Tetragonal MgHgSi2As4 from first principles

MgHgSi2As4 was built from MgHgSi2P4 (I-4) by replacing P by As.

VASP relaxed the cell in r2SCAN, with PBE PAW potentials (Mg, Si, As, Hg), a 450 eV cutoff, Gaussian smearing of 0.02 eV. That geometry also served for the hybrid HSE06 (VASP). A copy was also relaxed with PBEsol (VASP).

Computing times, on virtual CPUs of a shared Intel Xeon server
Method | k-points | One run
r2SCAN (VASP) | 7×7×7 | not given
PBEsol (VASP) | 7×7×7 | not given
GLLB-SC (GPAW) | 7×7×7 | 1.9 min on 2 CPUs
MN15-L (VASP) | 7×7×7 | not given
M05-2X (VASP) | 4×4×4 | not given
HSE06 (VASP) | 4×4×4 | not given
One run is the wall time to compute the 8-atom cell from scratch, at fixed geometry with those k-points, plus any analysis of its bands, orbitals and charges, which differs between methods.

Spin-orbit coupling is left out of the properties listed below, though the crystal holds Hg. The thermal expansion is from quasi-harmonic theory to first order, for the perfect crystal. Against 74 measured crystals, r2SCAN's mean coefficient was typically 10% off, and one time in ten 30% or more. PBEsol's was no worse, at 9% and 21%. The phonons were computed in supercells, with k-meshes of their own.

The crystal is tetragonal (I-4). Its primitive cell in extended XYZ format, in Å:
8
Lattice="-2.9501 2.9501 5.4435 2.9501 -2.9501 5.4435 2.9501 2.9501 -5.4435" pbc="T T T"
Mg 0 0 0
Si 0 0 5.443
Si 0 2.95 2.722
As 1.502 -1.249 6.776
As 1.701 1.448 -1.332
As 1.448 4.199 1.332
As 1.249 1.502 4.111
Hg 2.95 0 2.722

Property | r2SCAN | HSE06 | PBEsol
Band gap (eV) | 1.14 | 1.50 | 0.70
Formation energy (eV/atom) | −0.237 | n/a | −0.145
Volume per atom (Å³) | 23.69 | n/a | 23.62
Mean linear thermal expansion coefficient at 300 K (10⁻⁶/K) | 5.70 | n/a | 4.38

In r2SCAN the gap is direct; the valence edge is mainly As p; the conduction edge is mainly As s and Hg s. M05-2X typically makes a semiconductor's gap 2.1 eV too wide. The hybrid M05-2X in the program VASP disagrees on the band gap, giving 3.62 eV.

At 0 K, r2SCAN finds no imaginary vibration at the zone centre.